Relaxed structures: InGa4Bi

The amount of Tl in InGa4Bi was varied, by putting it in place of one Ga atom in cells of 24 and 6 atoms. In each cell the atoms and the lattice relaxed.

InGa4Bi (F-43m), relaxed in r2SCAN (our DFT code):
{"group": "F-43m", "cell": {"a": 8.076}, "sites": [["Bi", "4c", 0.25, 0.25, 0.25], ["Ga", "16e", 0.1257, 0.1257, 0.6257], ["In", "4a", 0, 0, 0]]}

InGa4Bi (F-43m), relaxed in HSE06 (our DFT code):
{"group": "F-43m", "cell": {"a": 8.127}, "sites": [["Bi", "4c", 0.25, 0.25, 0.25], ["Ga", "16e", 0.1255, 0.1255, 0.6255], ["In", "4a", 0, 0, 0]]}

InGa4Bi (F-43m), relaxed in rev-vdW-DF2 (CP2K):
{"group": "F-43m", "cell": {"a": 8.256}, "sites": [["Bi", "4c", 0.25, 0.25, 0.25], ["Ga", "16e", 0.1256, 0.1256, 0.6256], ["In", "4a", 0, 0, 0]]}

Tl substituting for Ga in InGa4Bi (F-43m), 6.25% Tl, relaxed in PBEsol (our DFT code):
{"group": "R3m", "cell": {"a": 11.257, "c": 14.621}, "sites": [["Bi", "3a", 0, 0, 0.215], ["Bi", "9b", 0.178, 0.3559, 0.6081], ["Ga", "9b", 0.002, 0.501, 0.6197], ["Ga", "9b", 0.0836, 0.1671, 0.7897], ["Ga", "9b", 0.1637, 0.0819, 0.4287], ["Ga", "18c", 0.0097, 0.2702, 0.137], ["In", "3a", 0, 0, 0.0016], ["In", "9b", 0.0044, 0.5022, 0.0056], ["Tl", "3a", 0, 0, 0.6058]]}

Tl substituting for Ga in InGa4Bi (F-43m), 25% Tl, relaxed in PBEsol (our DFT code):
6
Lattice="0 3.9032 3.9032 4.4618 -0.5586 4.4618 3.9032 3.9032 0" pbc="T T T"
Ga 3.161 2.698 3.161
Ga 5.108 4.646 3.161
In 4.003 7.706 4.003
Ga 3.161 4.646 5.108
Tl 5.431 2.376 5.431
Bi 6.044 5.666 6.044

Tl substituting for Ga in InGa4Bi (F-43m), 25% Tl, relaxed in rev-vdW-DF2 (CP2K):
6
Lattice="0 4.032 4.032 4.5655 -0.5335 4.5655 4.032 4.032 0" pbc="T T T"
Ga 3.26 2.801 3.26
Ga 5.263 4.804 3.26
In 4.082 8.014 4.082
Ga 3.26 4.804 5.263
Tl 5.585 2.479 5.585
Bi 6.225 5.871 6.225
